Nb3V2N5 (R-3m)

The starting structure is that of NbN (Fm-3m), with 2/5 of the Nb replaced by V in one ordered arrangement.

We optimised the atoms and lattice with plane-wave PBE in VASP, keeping the symmetry. For comparison we relaxed it with the machine-learned potential PET-OMat-S.

Computing times, on virtual CPUs of a shared server
Method | k-points | One run
PBE (VASP) | 12×12×12 | 4.8 min on 4 CPUs
r2SCAN (VASP) | 12×12×12 | 3.6 min on 16 CPUs
PET-OMat-S | n/a | under 1 s on 1 CPU
One run is the wall time to compute the 10-atom cell from scratch, at fixed geometry with those k-points, plus any analysis of its bands, orbitals and charges, which differs between methods.

A machine-learned potential finds that this structure, once disturbed, distorts and gains at least 42 meV per atom. The density of states is a broadened average over interpolated bands, and can be 20% or more from the value at the Fermi level itself.

{"space_group": "R-3m (No. 166, hexagonal axes)", "abc_angstrom": [3.05, 3.05, 37.224], "angles": [90, 90, 120], "sites": [["N", "6c", 0, 0, 0.0963], ["N", "3b", 0, 0, 0.5], ["N", "6c", 0, 0, 0.2983], ["V", "6c", 0, 0, 0.3989], ["Nb", "6c", 0, 0, 0.2018], ["Nb", "3a", 0, 0, 0]]}

Property | PBE | PET-OMat-S
Formation energy (eV/atom) | −0.972 | −0.946
Volume per atom (Å³) | 10.00 | 10.15
Bulk modulus (GPa) | n/a | 276
Density of states at E_F (states/eV per atom) | 0.64 | n/a

It has no band gap in PBE, and the states at the Fermi level are mainly V d and Nb d.

At 0 K, PET-OMat-S finds it unstable, with imaginary vibration in a supercell of 40 atoms (down to 234i cm⁻¹).